Relaxed structures: TaNb2P3

In TaNb2P3, every P atom was replaced by Sb or Bi. Each began in the structure of TaNb2P3, and the atoms and the lattice relaxed within its symmetry.

TaNb2P3 (I41md), relaxed in PBEsol (our DFT code):
{"group": "I4_1md", "cell": {"a": 3.315, "c": 33.912}, "sites": [["Nb", "4a", 0, 0, 0.1667], ["Nb", "4a", 0, 0, 0.5001], ["P", "4a", 0, 0, 0.0275], ["P", "4a", 0, 0, 0.3608], ["P", "4a", 0, 0, 0.6942], ["Ta", "4a", 0, 0, 0.8333]]}

TaNb2P3 (I41md), relaxed in mBEEF (VASP):
{"group": "I4_1md", "cell": {"a": 3.309, "c": 34.058}, "sites": [["Nb", "4a", 0, 0, 0.1665], ["Nb", "4a", 0, 0, 0.5001], ["P", "4a", 0, 0, 0.0279], ["P", "4a", 0, 0, 0.3607], ["P", "4a", 0, 0, 0.6943], ["Ta", "4a", 0, 0, 0.8332]]}

TaNb2P3 (I41md), relaxed in HSE06 (our DFT code):
{"group": "I4_1md", "cell": {"a": 3.32, "c": 34.035}, "sites": [["Nb", "4a", 0, 0, 0.1667], ["Nb", "4a", 0, 0, 0.5], ["P", "4a", 0, 0, 0.0275], ["P", "4a", 0, 0, 0.3609], ["P", "4a", 0, 0, 0.6942], ["Ta", "4a", 0, 0, 0.8332]]}

TaNb2P3 (I41md), relaxed in HISS (our DFT code):
{"group": "I4_1md", "cell": {"a": 3.309, "c": 33.998}, "sites": [["Nb", "4a", 0, 0, 0.1666], ["Nb", "4a", 0, 0, 0.5], ["P", "4a", 0, 0, 0.0276], ["P", "4a", 0, 0, 0.3609], ["P", "4a", 0, 0, 0.6942], ["Ta", "4a", 0, 0, 0.8332]]}

TaNb2Sb3 (I41md), relaxed in PBEsol (our DFT code):
{"group": "I4_1md", "cell": {"a": 3.702, "c": 36.227}, "sites": [["Nb", "4a", 0, 0, 0.1672], ["Nb", "4a", 0, 0, 0.5007], ["Sb", "4a", 0, 0, 0.0269], ["Sb", "4a", 0, 0, 0.3603], ["Sb", "4a", 0, 0, 0.6937], ["Ta", "4a", 0, 0, 0.8338]]}

TaNb2Sb3 (I41md), relaxed in mBEEF (VASP):
{"group": "I4_1md", "cell": {"a": 3.687, "c": 36.075}, "sites": [["Nb", "4a", 0, 0, 0.1671], ["Nb", "4a", 0, 0, 0.5008], ["Sb", "4a", 0, 0, 0.027], ["Sb", "4a", 0, 0, 0.3602], ["Sb", "4a", 0, 0, 0.6937], ["Ta", "4a", 0, 0, 0.8339]]}

TaNb2Sb3 (I41md), relaxed in HSE06 (our DFT code):
{"group": "I4_1md", "cell": {"a": 3.707, "c": 36.344}, "sites": [["Nb", "4a", 0, 0, 0.1672], ["Nb", "4a", 0, 0, 0.5007], ["Sb", "4a", 0, 0, 0.0269], ["Sb", "4a", 0, 0, 0.3605], ["Sb", "4a", 0, 0, 0.6937], ["Ta", "4a", 0, 0, 0.8338]]}

TaNb2Sb3 (I41md), relaxed in HISS (our DFT code):
{"group": "I4_1md", "cell": {"a": 3.697, "c": 36.191}, "sites": [["Nb", "4a", 0, 0, 0.1672], ["Nb", "4a", 0, 0, 0.5007], ["Sb", "4a", 0, 0, 0.0268], ["Sb", "4a", 0, 0, 0.3605], ["Sb", "4a", 0, 0, 0.6937], ["Ta", "4a", 0, 0, 0.8338]]}

TaNb2Bi3 (I41md), relaxed in PBEsol (our DFT code):
{"group": "I4_1md", "cell": {"a": 3.808, "c": 37.014}, "sites": [["Bi", "4a", 0, 0, 0.0267], ["Bi", "4a", 0, 0, 0.3601], ["Bi", "4a", 0, 0, 0.6935], ["Nb", "4a", 0, 0, 0.1674], ["Nb", "4a", 0, 0, 0.501], ["Ta", "4a", 0, 0, 0.834]]}

TaNb2Bi3 (I41md), relaxed in mBEEF (VASP):
{"group": "I4_1md", "cell": {"a": 3.794, "c": 37.014}, "sites": [["Bi", "4a", 0, 0, 0.0269], ["Bi", "4a", 0, 0, 0.3601], ["Bi", "4a", 0, 0, 0.6935], ["Nb", "4a", 0, 0, 0.1673], ["Nb", "4a", 0, 0, 0.5009], ["Ta", "4a", 0, 0, 0.8339]]}

TaNb2Bi3 (I41md), relaxed in HSE06 (our DFT code):
{"group": "I4_1md", "cell": {"a": 3.806, "c": 37.233}, "sites": [["Bi", "4a", 0, 0, 0.0267], ["Bi", "4a", 0, 0, 0.3604], ["Bi", "4a", 0, 0, 0.6936], ["Nb", "4a", 0, 0, 0.1673], ["Nb", "4a", 0, 0, 0.5008], ["Ta", "4a", 0, 0, 0.8338]]}

TaNb2Bi3 (I41md), relaxed in HISS (our DFT code):
{"group": "I4_1md", "cell": {"a": 3.794, "c": 37.087}, "sites": [["Bi", "4a", 0, 0, 0.0267], ["Bi", "4a", 0, 0, 0.3604], ["Bi", "4a", 0, 0, 0.6936], ["Nb", "4a", 0, 0, 0.1673], ["Nb", "4a", 0, 0, 0.5008], ["Ta", "4a", 0, 0, 0.8338]]}
